Relaxed structures: Fe3Ge

In Fe3Ge, one Ge atom in 8 was replaced by Li, Co or Pb. All runs used one cell of 32 atoms, in which the atoms and the lattice relaxed.

Li substituting for Ge in Fe3Ge (Pm-3m), 1 in 8, spin-polarized, relaxed in r2SCAN:
{"group": "Pm-3m", "cell": {"a": 7.298}, "sites": [["Fe", "12i", 0, 0.2485, 0.2485], ["Fe", "12j", 0.2507, 0.2507, 0.5], ["Ge", "1b", 0.5, 0.5, 0.5], ["Ge", "3c", 0, 0.5, 0.5], ["Ge", "3d", 0, 0, 0.5], ["Li", "1a", 0, 0, 0]]}

Li substituting for Ge in Fe3Ge (Pm-3m), 1 in 8, spin-polarized, relaxed in PBEsol:
{"group": "Pm-3m", "cell": {"a": 7.165}, "sites": [["Fe", "12i", 0, 0.2487, 0.2487], ["Fe", "12j", 0.2505, 0.2505, 0.5], ["Ge", "1b", 0.5, 0.5, 0.5], ["Ge", "3c", 0, 0.5, 0.5], ["Ge", "3d", 0, 0, 0.5], ["Li", "1a", 0, 0, 0]]}

Li substituting for Ge in Fe3Ge (Pm-3m), 1 in 8, spin-polarized, relaxed in r2SCAN+rVV10:
{"group": "Pm-3m", "cell": {"a": 7.271}, "sites": [["Fe", "12i", 0, 0.2485, 0.2485], ["Fe", "12j", 0.2507, 0.2507, 0.5], ["Ge", "1b", 0.5, 0.5, 0.5], ["Ge", "3c", 0, 0.5, 0.5], ["Ge", "3d", 0, 0, 0.5], ["Li", "1a", 0, 0, 0]]}

Co substituting for Ge in Fe3Ge (Pm-3m), 1 in 8, spin-polarized, relaxed in r2SCAN:
{"group": "Pm-3m", "cell": {"a": 7.301}, "sites": [["Co", "1a", 0, 0, 0], ["Fe", "12i", 0, 0.249, 0.249], ["Fe", "12j", 0.2507, 0.2507, 0.5], ["Ge", "1b", 0.5, 0.5, 0.5], ["Ge", "3c", 0, 0.5, 0.5], ["Ge", "3d", 0, 0, 0.5]]}

Co substituting for Ge in Fe3Ge (Pm-3m), 1 in 8, spin-polarized, relaxed in PBEsol:
{"group": "Pm-3m", "cell": {"a": 7.162}, "sites": [["Co", "1a", 0, 0, 0], ["Fe", "12i", 0, 0.249, 0.249], ["Fe", "12j", 0.2502, 0.2502, 0.5], ["Ge", "1b", 0.5, 0.5, 0.5], ["Ge", "3c", 0, 0.5, 0.5], ["Ge", "3d", 0, 0, 0.5]]}

Co substituting for Ge in Fe3Ge (Pm-3m), 1 in 8, spin-polarized, relaxed in r2SCAN+rVV10:
{"group": "Pm-3m", "cell": {"a": 7.274}, "sites": [["Co", "1a", 0, 0, 0], ["Fe", "12i", 0, 0.2491, 0.2491], ["Fe", "12j", 0.2507, 0.2507, 0.5], ["Ge", "1b", 0.5, 0.5, 0.5], ["Ge", "3c", 0, 0.5, 0.5], ["Ge", "3d", 0, 0, 0.5]]}

Pb substituting for Ge in Fe3Ge (Pm-3m), 1 in 8, spin-polarized, relaxed in r2SCAN:
{"group": "Pm-3m", "cell": {"a": 7.394}, "sites": [["Fe", "12i", 0, 0.2571, 0.2571], ["Fe", "12j", 0.2514, 0.2514, 0.5], ["Ge", "1b", 0.5, 0.5, 0.5], ["Ge", "3c", 0, 0.5, 0.5], ["Ge", "3d", 0, 0, 0.5], ["Pb", "1a", 0, 0, 0]]}

Pb substituting for Ge in Fe3Ge (Pm-3m), 1 in 8, spin-polarized, relaxed in PBEsol:
{"group": "Pm-3m", "cell": {"a": 7.224}, "sites": [["Fe", "12i", 0, 0.2577, 0.2577], ["Fe", "12j", 0.2513, 0.2513, 0.5], ["Ge", "1b", 0.5, 0.5, 0.5], ["Ge", "3c", 0, 0.5, 0.5], ["Ge", "3d", 0, 0, 0.5], ["Pb", "1a", 0, 0, 0]]}

Pb substituting for Ge in Fe3Ge (Pm-3m), 1 in 8, spin-polarized, relaxed in r2SCAN+rVV10:
{"group": "Pm-3m", "cell": {"a": 7.367}, "sites": [["Fe", "12i", 0, 0.257, 0.257], ["Fe", "12j", 0.2514, 0.2514, 0.5], ["Ge", "1b", 0.5, 0.5, 0.5], ["Ge", "3c", 0, 0.5, 0.5], ["Ge", "3d", 0, 0, 0.5], ["Pb", "1a", 0, 0, 0]]}
